Crystal record: Mg3TeSe2 (Immm)

Mg3TeSe2 was derived from Mg3SSe2 (Immm) by replacing S by Te.

How was it computed?
VASP relaxed the cell in r2SCAN, with PBE PAW potentials (Mg, Se, Te), a 520 eV cutoff, Gaussian smearing of 0.02 eV. A copy was also relaxed with the hybrid HSE06 (VASP), PBEsol (VASP) and the machine-learned potential SevenNet-l3i5.

Computing times, on virtual CPUs of a shared Intel Xeon server
Method | k-points | One run
r2SCAN (VASP) | 7×7×7 | 2.6 min on 1 CPU
PBEsol (VASP) | 7×7×7 | 58 s on 1 CPU
MS0 (VASP) | 7×7×7 | 3 min on 1 CPU
TPSS (VASP) | 7×7×7 | 3.7 min on 1 CPU
HSE06 (VASP) | 4×4×4 | 6.1 min on 2 CPUs
DD-RSH-CAM (VASP) | 4×4×4 | 5.8 min on 2 CPUs
SevenNet-l3i5 | n/a | under 1 s on 1 CPU
One run is the wall time to compute the 6-atom cell from scratch, at fixed geometry with those k-points, plus any analysis of its bands, orbitals and charges, which differs between methods. One run of DD-RSH-CAM (VASP) leaves out the run for its permittivity. Semilocal runs correct the energies, forces and stresses of HSE06 (VASP) for a coarse k-mesh, and a single run's time leaves them out.

Spin-orbit coupling is left out of the properties listed below, though the crystal holds Te. Optical values are for the mean permittivity over polarisations, from direct transitions, broadened by 0.1 eV or more, and lack excitons, local fields and phonons. They have a k-mesh of their own (12×12×12), which can leave them a few per cent off. The onset of absorption is not the band gap. In tests on known crystals, it was typically 23% too low in PBEsol and 8% too low in r2SCAN. In tests on transparent crystals, the index at 589 nm was typically 11% too high in PBEsol and 6% too high in r2SCAN. The HSE06 k-mesh is coarse, which can put its gap about 0.1 eV off.

Where are the atoms?
data_Mg3TeSe2
_symmetry_space_group_name_H-M 'Immm'
_symmetry_Int_Tables_number 71
_cell_length_a 3.973
_cell_length_b 5.651
_cell_length_c 11.956
_cell_angle_alpha 90
_cell_angle_beta 90
_cell_angle_gamma 90
loop_
_atom_site_label
_atom_site_fract_x
_atom_site_fract_y
_atom_site_fract_z
Mg1 0 0 0
Mg2 0 0 0.319
Te1 0 0.5 0
Se1 0.5 0 0.1662

Mg has 4 Se at 2.70 to 2.83 and 2 Te at 2.83 to 2.94 Å.

What does the calculation predict?
Property | r2SCAN | HSE06 | PBEsol | SevenNet-l3i5
Band gap (eV) | 1.40 | 1.53 | 0.81 | n/a
Formation energy (eV/atom) | −1.271 | −1.230 | −1.093 | −1.058
Volume per atom (Å³) | 22.37 | 22.22 | 22.08 | 22.77
Onset of strong absorption (10 per μm), in eV | 3.70 | n/a | 3.09 | n/a
Reflectance at 589 nm (%) | 21.7 | n/a | 27.4 | n/a
Refractive index at 589 nm | 2.74 | n/a | 3.19 | n/a

In r2SCAN the gap is nearly direct; the valence edge is mainly Te p; the conduction edge is mainly Mg s.

What is known of its stability?
At 0 K, PBEsol finds no imaginary vibration at the zone centre.